Relaxed structures: MgYCu2

In MgYCu2, every Y atom was replaced by La, Gd or Lu. Each began in the structure of MgYCu2, and the atoms and the lattice relaxed within its symmetry.

MgYCu2 (Fm-3m), relaxed in WC (SIESTA):
{"group": "Fm-3m", "cell": {"a": 6.506}, "sites": [["Cu", "8c", 0.25, 0.25, 0.25], ["Mg", "4b", 0, 0, 0.5], ["Y", "4a", 0, 0, 0]]}

MgLaCu2 (Fm-3m), relaxed in TM (VASP):
{"group": "Fm-3m", "cell": {"a": 6.795}, "sites": [["Cu", "8c", 0.25, 0.25, 0.25], ["La", "4a", 0, 0, 0], ["Mg", "4b", 0, 0, 0.5]]}

MgLaCu2 (Fm-3m), relaxed in HSE06 (our DFT code):
{"group": "Fm-3m", "cell": {"a": 6.94}, "sites": [["Cu", "8c", 0.25, 0.25, 0.25], ["La", "4a", 0, 0, 0], ["Mg", "4b", 0, 0, 0.5]]}

MgLaCu2 (Fm-3m), relaxed in HISS (our DFT code):
{"group": "Fm-3m", "cell": {"a": 6.962}, "sites": [["Cu", "8c", 0.25, 0.25, 0.25], ["La", "4a", 0, 0, 0], ["Mg", "4b", 0, 0, 0.5]]}

MgGdCu2 (Fm-3m), spin-polarized, relaxed in r2SCAN (VASP):
{"group": "Fm-3m", "cell": {"a": 6.655}, "sites": [["Cu", "8c", 0.25, 0.25, 0.25], ["Gd", "4a", 0, 0, 0], ["Mg", "4b", 0, 0, 0.5]]}

MgGdCu2 (Fm-3m), spin-polarized, relaxed in HSE06 (our DFT code):
{"group": "Fm-3m", "cell": {"a": 6.743}, "sites": [["Cu", "8c", 0.25, 0.25, 0.25], ["Gd", "4a", 0, 0, 0], ["Mg", "4b", 0, 0, 0.5]]}

MgGdCu2 (Fm-3m), spin-polarized, relaxed in HISS (our DFT code):
{"group": "Fm-3m", "cell": {"a": 6.75}, "sites": [["Cu", "8c", 0.25, 0.25, 0.25], ["Gd", "4a", 0, 0, 0], ["Mg", "4b", 0, 0, 0.5]]}

MgLuCu2 (Fm-3m), relaxed in TM (VASP):
{"group": "Fm-3m", "cell": {"a": 6.441}, "sites": [["Cu", "8c", 0.25, 0.25, 0.25], ["Lu", "4a", 0, 0, 0], ["Mg", "4b", 0, 0, 0.5]]}

MgLuCu2 (Fm-3m), relaxed in HISS (our DFT code):
{"group": "Fm-3m", "cell": {"a": 6.598}, "sites": [["Cu", "8c", 0.25, 0.25, 0.25], ["Lu", "4a", 0, 0, 0], ["Mg", "4b", 0, 0, 0.5]]}

MgLuCu2 (Fm-3m), relaxed in WC (SIESTA):
{"group": "Fm-3m", "cell": {"a": 6.42}, "sites": [["Cu", "8c", 0.25, 0.25, 0.25], ["Lu", "4a", 0, 0, 0], ["Mg", "4b", 0, 0, 0.5]]}
